Relaxed structures: Li2Ti6O13

In Li2Ti6O13, one Ti atom in 12 (site 2 of 3) was replaced by In, Sn or Ta. All runs used one cell of 42 atoms, in which the atoms and the lattice relaxed.

Li2Ti6O13 (C2/m), relaxed in r2SCAN:
{"group": "C2/m", "cell": {"a": 15.377, "b": 3.744, "c": 9.163, "beta": 99.48}, "sites": [["Li", "4i", 0.049, 0, 0.753], ["O", "2a", 0, 0, 0], ["O", "4i", 0.0736, 0, 0.288], ["O", "4i", 0.1292, 0, 0.6131], ["O", "4i", 0.1469, 0.5, 0.1123], ["O", "4i", 0.1585, 0, 0.905], ["O", "4i", 0.2042, 0.5, 0.4276], ["O", "4i", 0.2388, 0, 0.2432], ["Ti", "4i", 0.115, 0, 0.094], ["Ti", "4i", 0.167, 0, 0.4355], ["Ti", "4i", 0.2295, 0, 0.7711]]}

Li2Ti6O13 (C2/m), relaxed in PBEsol:
{"group": "C2/m", "cell": {"a": 15.337, "b": 3.743, "c": 9.124, "beta": 99.47}, "sites": [["Li", "4i", 0.0494, 0, 0.7551], ["O", "2a", 0, 0, 0], ["O", "4i", 0.0735, 0, 0.2886], ["O", "4i", 0.1293, 0, 0.6137], ["O", "4i", 0.1464, 0.5, 0.1128], ["O", "4i", 0.1594, 0, 0.9063], ["O", "4i", 0.204, 0.5, 0.4279], ["O", "4i", 0.2387, 0, 0.2439], ["Ti", "4i", 0.1152, 0, 0.095], ["Ti", "4i", 0.1675, 0, 0.4357], ["Ti", "4i", 0.23, 0, 0.7709]]}

Li2Ti6O13 (C2/m), relaxed in HSE06:
{"group": "C2/m", "cell": {"a": 15.324, "b": 3.736, "c": 9.133, "beta": 99.64}, "sites": [["Li", "4i", 0.0485, 0, 0.7495], ["O", "2a", 0, 0, 0], ["O", "4i", 0.0741, 0, 0.2873], ["O", "4i", 0.1294, 0, 0.6117], ["O", "4i", 0.1473, 0.5, 0.1115], ["O", "4i", 0.1578, 0, 0.9032], ["O", "4i", 0.2044, 0.5, 0.4273], ["O", "4i", 0.2388, 0, 0.2424], ["Ti", "4i", 0.1149, 0, 0.0933], ["Ti", "4i", 0.1674, 0, 0.435], ["Ti", "4i", 0.2293, 0, 0.7714]]}

In substituting for Ti (site 2 of 3) in Li2Ti6O13 (C2/m), 1 in 12, spin-polarized, relaxed in r2SCAN:
42
Lattice="0.0049 -7.5325 0.0138 7.7257 -1.8881 0.0661 -1.4318 3.7503 9.0829" pbc="T T T"
Ti 1.602 -7.469 0.795
O 5.183 -5.63 0.922
Ti 1.592 -3.861 0.922
O 5.163 -1.898 0.895
O 2.094 -5.665 1.036
O 1.997 -1.881 1.059
O 3.371 -7.548 2.147
Ti 3.874 -5.665 2.138
Ti 3.901 -1.882 2.15
O 3.349 -3.773 2.201
Li 6.549 -1.996 2.242
Li 6.614 -5.639 2.323
O 0.615 -0.211 2.362
O 0.724 -3.747 2.641
O 5.163 -5.676 3.544
O 5.184 -1.884 3.544
O 2.575 -5.59 3.893
O 2.616 -1.969 3.896
Ti 1.989 -3.77 3.997
In 1.826 -0.025 4.001
Ti 4.33 -5.679 5.179
Ti 4.342 -1.881 5.19
O 3.771 -3.772 5.264
O 3.757 -0.021 5.286
O 1.156 -3.755 5.613
O 1.049 -0.026 5.892
O 5.577 -5.665 6.459
O 5.558 -1.888 6.508
O 2.998 -5.661 6.918
Li -0.328 -3.769 6.882
Ti 2.488 -3.781 7.026
O 2.955 -1.883 6.983
Ti 2.422 0.01 7.089
Li -0.39 0.057 7.094
O 4.185 -3.774 8.103
O 4.265 -0.004 8.115
Ti 4.659 1.884 8.228
O 1.204 -3.904 8.252
Ti 4.64 -1.876 8.282
O 1.272 0.172 8.474
O -1.377 -3.659 8.894
O -1.389 -0.084 9.014

Sn substituting for Ti (site 2 of 3) in Li2Ti6O13 (C2/m), 1 in 12, relaxed in r2SCAN:
42
Lattice="0.0001 -7.5179 0.0001 7.7092 -1.8796 0.0064 -1.4932 3.7588 9.0914" pbc="T T T"
Ti 1.592 -7.516 0.831
O 5.139 -5.648 0.858
Ti 1.627 -3.76 0.883
O 5.139 -1.872 0.856
O 2.102 -5.642 1.027
O 2.099 -1.876 1.03
Ti 3.832 -5.628 2.056
Ti 3.827 -1.892 2.054
O 3.327 -3.76 2.192
O 3.312 0 2.229
Li 6.58 -5.643 2.259
Li 6.524 -1.871 2.26
O 0.606 0.002 2.488
O 0.697 -3.761 2.625
O 5.126 -5.629 3.503
O 5.112 -1.889 3.511
O 2.519 -5.583 3.885
O 2.514 -1.935 3.888
Ti 1.901 -3.759 3.981
Sn 1.911 0 3.954
Ti 4.305 -5.624 5.127
Ti 4.304 -1.895 5.141
O 3.714 -3.758 5.208
O 3.691 -0.002 5.193
O 1.08 -3.762 5.596
O 1.032 0.002 5.72
O 5.516 -5.648 6.441
O 5.516 -1.873 6.466
O 2.923 -5.639 6.894
Li -0.371 -3.763 6.892
O 2.92 -1.879 6.894
Ti 2.407 -3.757 7.019
Li -0.388 0.006 6.967
Ti 2.375 -0.002 7.054
O 4.144 -3.758 8.058
O 4.149 -0.002 8.077
O 1.141 -3.762 8.242
Ti 4.593 -1.876 8.233
Ti 4.579 1.877 8.213
O 1.146 0.002 8.311
O -1.455 -3.754 8.972
O -1.464 -0.002 9.054

Sn substituting for Ti (site 2 of 3) in Li2Ti6O13 (C2/m), 1 in 12, relaxed in PBEsol:
42
Lattice="-0.0025 -7.5155 -0.0003 7.6954 -1.8763 0.0023 -1.4939 3.7576 9.0568" pbc="T T T"
Ti 1.592 -7.513 0.824
O 5.12 -5.643 0.844
O 5.116 -1.87 0.839
Ti 1.624 -3.759 0.887
O 2.094 -5.639 1.023
O 2.091 -1.877 1.025
Ti 3.817 -5.624 2.049
Ti 3.811 -1.889 2.046
Li 6.563 -5.638 2.236
O 3.317 -3.756 2.188
Li 6.501 -1.867 2.234
O 3.306 0.002 2.216
O 0.592 0.002 2.468
O 0.692 -3.761 2.62
O 5.115 -5.626 3.486
O 5.099 -1.885 3.493
O 2.516 -5.581 3.869
O 2.511 -1.937 3.873
Sn 1.894 0 3.939
Ti 1.904 -3.758 3.964
Ti 4.289 -5.621 5.104
Ti 4.288 -1.891 5.119
O 3.709 -3.755 5.186
O 3.684 0.002 5.174
O 1.077 -3.76 5.573
O 1.023 0.002 5.712
O 5.506 -5.644 6.413
O 5.504 -1.869 6.437
O 2.915 -5.637 6.859
Li -0.367 -3.761 6.865
O 2.912 -1.879 6.862
Ti 2.406 -3.755 6.986
Li -0.39 0.007 6.955
Ti 2.376 -0.002 7.029
O 4.136 -3.754 8.024
O 4.144 0.001 8.04
O 1.14 -3.761 8.212
Ti 4.577 -1.874 8.193
Ti 4.564 1.879 8.172
O 1.148 0.003 8.288
O -1.462 -3.751 8.942
O -1.468 -0.003 9.024

Ta substituting for Ti (site 2 of 3) in Li2Ti6O13 (C2/m), 1 in 12, spin-polarized, relaxed in r2SCAN:
42
Lattice="0.0027 -7.5101 -0.0003 7.7016 -1.8803 0.0203 -1.4765 3.7559 9.0965" pbc="T T T"
Ti 1.649 -7.51 0.792
O 5.126 -5.645 0.87
Ti 1.638 -3.756 0.87
O 5.092 -1.867 0.856
O 2.1 -5.636 1.049
O 2.085 -1.876 1.053
Ti 3.835 -5.625 2.073
Ti 3.825 -1.889 2.073
O 3.316 -3.758 2.248
Li 6.529 -1.869 2.216
Li 6.569 -5.642 2.274
O 3.297 0 2.278
O 0.688 -3.759 2.647
O 0.612 0.002 2.652
O 5.112 -5.634 3.521
O 5.112 -1.876 3.522
O 2.471 -5.634 3.909
O 2.469 -1.879 3.911
Ti 1.902 -3.757 3.964
Ta 1.893 -0.001 3.978
Ti 4.326 -5.618 5.167
O 3.721 -3.754 5.2
Ti 4.329 -1.893 5.165
O 3.701 -0.003 5.199
O 1.088 -3.756 5.576
O 1.037 -0.003 5.634
O 5.558 -5.638 6.441
O 5.55 -1.873 6.459
O 2.922 -5.637 6.854
Li -0.337 -3.757 6.869
O 2.923 -1.875 6.864
Ti 2.429 -3.756 6.998
Li -0.357 0.005 6.98
Ti 2.457 0.001 7.083
O 4.15 -3.75 8.057
O 4.145 -0.008 8.079
O 1.152 -3.758 8.231
Ti 4.609 1.889 8.248
Ti 4.615 -1.894 8.255
O 1.172 0.002 8.289
O -1.458 -3.745 9.058
O -1.444 -0.01 9.06

Ta substituting for Ti (site 2 of 3) in Li2Ti6O13 (C2/m), 1 in 12, spin-polarized, relaxed in PBEsol:
42
Lattice="0.0019 -7.5126 0 7.6832 -1.8801 0.0178 -1.4754 3.7567 9.0523" pbc="T T T"
Ti 1.648 -7.512 0.792
O 5.096 -5.643 0.85
O 5.074 -1.872 0.836
Ti 1.633 -3.759 0.873
O 2.085 -5.643 1.047
O 2.074 -1.872 1.05
Ti 3.817 -5.623 2.062
Ti 3.807 -1.892 2.062
Li 6.55 -5.643 2.239
O 3.308 -3.758 2.239
Li 6.509 -1.869 2.191
O 3.286 -0.001 2.262
O 0.681 -3.761 2.642
O 0.61 0.001 2.628
O 5.101 -5.639 3.501
O 5.096 -1.876 3.497
O 2.466 -5.635 3.895
Ti 1.905 -3.758 3.946
O 2.462 -1.881 3.894
Ta 1.894 -0.001 3.958
Ti 4.308 -5.62 5.137
Ti 4.311 -1.894 5.139
O 3.713 -3.756 5.175
O 3.695 -0.002 5.167
O 1.087 -3.758 5.556
O 1.028 -0.001 5.612
O 5.54 -5.636 6.415
O 5.541 -1.878 6.422
O 2.917 -5.638 6.824
Li -0.335 -3.755 6.843
O 2.915 -1.877 6.825
Ti 2.43 -3.756 6.962
Li -0.353 0.006 6.957
Ti 2.452 -0.002 7.046
O 4.14 -3.756 8.014
O 4.144 -0.003 8.035
O 1.149 -3.759 8.202
Ti 4.599 -1.89 8.207
Ti 4.591 1.889 8.199
O 1.178 0 8.261
O -1.459 -3.746 9.018
O -1.449 -0.008 9.025

Ta substituting for Ti (site 2 of 3) in Li2Ti6O13 (C2/m), 1 in 12, spin-polarized, relaxed in HSE06:
42
Lattice="0.003 -7.5009 0.0004 7.6887 -1.8783 0.0188 -1.4761 3.7505 9.0819" pbc="T T T"
Ti 1.663 -7.501 0.84
O 5.149 -5.64 0.885
Ti 1.644 -3.756 0.869
O 5.083 -1.86 0.868
O 2.132 -5.6 1.052
O 2.107 -1.908 1.06
Ti 3.844 -5.617 2.062
Ti 3.819 -1.885 2.066
O 3.329 -3.755 2.24
Li 6.5 -1.867 2.238
Li 6.565 -5.635 2.325
O 3.314 0.003 2.295
O 0.71 -3.76 2.617
O 0.576 0 2.684
O 5.091 -5.623 3.523
O 5.088 -1.877 3.528
O 2.467 -5.626 3.9
O 2.469 -1.88 3.903
Ti 1.911 -3.754 3.954
Ta 1.89 -0.002 3.96
Ti 4.298 -5.61 5.159
O 3.705 -3.746 5.178
Ti 4.308 -1.89 5.158
O 3.694 -0.005 5.199
O 1.083 -3.746 5.534
O 1.056 -0.011 5.627
O 5.519 -5.623 6.422
O 5.521 -1.875 6.462
O 2.908 -5.632 6.837
Li -0.351 -3.751 6.831
O 2.927 -1.873 6.866
Li -0.357 -0.001 6.938
Ti 2.4 -3.755 6.989
Ti 2.452 0.002 7.072
O 4.132 -3.736 8.051
O 4.127 -0.013 8.074
O 1.139 -3.758 8.158
Ti 4.611 -1.9 8.24
Ti 4.623 1.89 8.243
O 1.162 0.004 8.256
O 6.177 -5.615 9.013
O -1.433 -0.015 9.028
